Relaxed structures: CoNiGeSi

Films of CoNiGeSi with (100) faces were cut to different thicknesses. Each has the bulk's composition, and bare surfaces. Indices refer to the conventional cell of the ordered crystal (P21). The in-plane lattice was held at the bulk's, and all atoms relaxed.

The (100) surface of CoNiGeSi (P21), 4.6 Å film, relaxed in PBE (Quantum ESPRESSO):
8
Lattice="4.578 0 0 0 4.5816 0 0 0 16.2379" pbc="T T F"
Ge 4.123 0.714 6.545
Ni 1.852 1.621 6.802
Si 1.856 3.868 7.292
Co 4.158 2.96 7.443
Co 0.562 0.669 8.795
Si 2.863 1.577 8.946
Ni 2.867 3.912 9.435
Ge 0.596 3.005 9.693

The (100) surface of CoNiGeSi (P21), 9.1 Å film, relaxed in PBE (Quantum ESPRESSO):
16
Lattice="4.578 0 0 0 4.5816 0 0 0 20.8025" pbc="T T F"
Ge 4.089 0.755 6.449
Ni 1.767 1.654 6.758
Si 1.831 3.904 7.28
Co 4.015 2.977 7.533
Co 0.545 0.632 8.825
Si 2.796 1.493 8.796
Ge 0.505 2.971 9.621
Ni 2.805 3.941 9.769
Ni 1.985 1.65 11.034
Ge 4.285 0.68 11.181
Co 4.245 2.923 11.977
Si 1.995 3.784 12.006
Co 0.776 0.686 13.269
Si 2.959 1.613 13.523
Ni 3.024 3.945 14.045
Ge 0.701 3.046 14.353

The (100) surface of CoNiGeSi (P21), 13.7 Å film, relaxed in PBE (Quantum ESPRESSO):
24
Lattice="4.578 0 0 0 4.5816 0 0 0 25.367" pbc="T T F"
Ge 4.099 0.772 6.418
Ni 1.764 1.666 6.744
Si 1.831 3.922 7.245
Co 4.016 2.986 7.529
Co 0.554 0.639 8.824
Si 2.802 1.49 8.772
Ge 0.518 2.978 9.61
Ni 2.819 3.942 9.766
Ni 1.966 1.655 11.05
Ge 4.292 0.692 11.135
Si 2.004 3.83 11.989
Co 4.158 2.918 12.067
Co 0.703 0.627 13.3
Si 2.857 1.54 13.378
Ge 0.569 2.982 14.232
Ni 2.895 3.946 14.317
Ni 2.042 1.651 15.601
Ge 4.343 0.687 15.757
Co 4.307 2.929 16.543
Si 2.059 3.781 16.595
Co 0.845 0.696 17.838
Si 3.03 1.631 18.122
Ni 3.097 3.957 18.622
Ge 0.762 3.063 18.949
